Relaxed structures: NiMn

In NiMn, every Mn atom was replaced by Co, Cu or Ru. Each began in the structure of NiMn, and the atoms and the lattice relaxed within its symmetry.

NiMn (Pm-3m), spin-polarized, relaxed in mBEEF (VASP):
{"group": "Pm-3m", "cell": {"a": 2.913}, "sites": [["Mn", "1a", 0, 0, 0], ["Ni", "1b", 0.5, 0.5, 0.5]]}

NiCo (Pm-3m), spin-polarized, unstable to distortion according to a learned potential, relaxed in AM05 (VASP):
{"group": "Pm-3m", "cell": {"a": 2.758}, "sites": [["Co", "1a", 0, 0, 0], ["Ni", "1b", 0.5, 0.5, 0.5]]}

NiCo (Pm-3m), spin-polarized, unstable to distortion according to a learned potential, relaxed in mBEEF (VASP):
{"group": "Pm-3m", "cell": {"a": 2.808}, "sites": [["Co", "1a", 0, 0, 0], ["Ni", "1b", 0.5, 0.5, 0.5]]}

NiCu (Pm-3m), spin-polarized, relaxed in PBEsol (GPAW):
{"group": "Pm-3m", "cell": {"a": 2.793}, "sites": [["Cu", "1a", 0, 0, 0], ["Ni", "1b", 0.5, 0.5, 0.5]]}

NiCu (Pm-3m), spin-polarized, relaxed in AM05 (VASP):
{"group": "Pm-3m", "cell": {"a": 2.787}, "sites": [["Cu", "1a", 0, 0, 0], ["Ni", "1b", 0.5, 0.5, 0.5]]}

NiCu (Pm-3m), spin-polarized, relaxed in r2SCAN+rVV10 (VASP):
{"group": "Pm-3m", "cell": {"a": 2.789}, "sites": [["Cu", "1a", 0, 0, 0], ["Ni", "1b", 0.5, 0.5, 0.5]]}

NiCu (Pm-3m), spin-polarized, relaxed in HISS (our DFT code):
{"group": "Pm-3m", "cell": {"a": 2.848}, "sites": [["Cu", "1a", 0, 0, 0], ["Ni", "1b", 0.5, 0.5, 0.5]]}

NiRu (Pm-3m), held on the lattice of NiMn, spin-polarized, relaxed in r2SCAN (our DFT code):
{"group": "Pm-3m", "cell": {"a": 2.919}, "sites": [["Ni", "1b", 0.5, 0.5, 0.5], ["Ru", "1a", 0, 0, 0]]}

NiRu (Pm-3m), held on the lattice of NiMn, spin-polarized, relaxed in PBEsol (GPAW):
{"group": "Pm-3m", "cell": {"a": 2.875}, "sites": [["Ni", "1b", 0.5, 0.5, 0.5], ["Ru", "1a", 0, 0, 0]]}

NiRu (Pm-3m), held on the lattice of NiMn, spin-polarized, relaxed in AM05 (VASP):
{"group": "Pm-3m", "cell": {"a": 2.868}, "sites": [["Ni", "1b", 0.5, 0.5, 0.5], ["Ru", "1a", 0, 0, 0]]}

NiRu (Pm-3m), held on the lattice of NiMn, spin-polarized, relaxed in r2SCAN+rVV10 (VASP):
{"group": "Pm-3m", "cell": {"a": 2.909}, "sites": [["Ni", "1b", 0.5, 0.5, 0.5], ["Ru", "1a", 0, 0, 0]]}

NiRu (Pm-3m), held on the lattice of NiMn, spin-polarized, relaxed in mBEEF (VASP):
{"group": "Pm-3m", "cell": {"a": 2.913}, "sites": [["Ni", "1b", 0.5, 0.5, 0.5], ["Ru", "1a", 0, 0, 0]]}

NiRu (Pm-3m), held on the lattice of NiMn, spin-polarized, relaxed in HISS (our DFT code) (doubtful):
{"group": "Pm-3m", "cell": {"a": 2.962}, "sites": [["Ni", "1b", 0.5, 0.5, 0.5], ["Ru", "1a", 0, 0, 0]]}

NiRu (Pm-3m), held on the lattice of NiMn, spin-polarized, relaxed in HSE06 (our DFT code) (doubtful):
{"group": "Pm-3m", "cell": {"a": 2.959}, "sites": [["Ni", "1b", 0.5, 0.5, 0.5], ["Ru", "1a", 0, 0, 0]]}
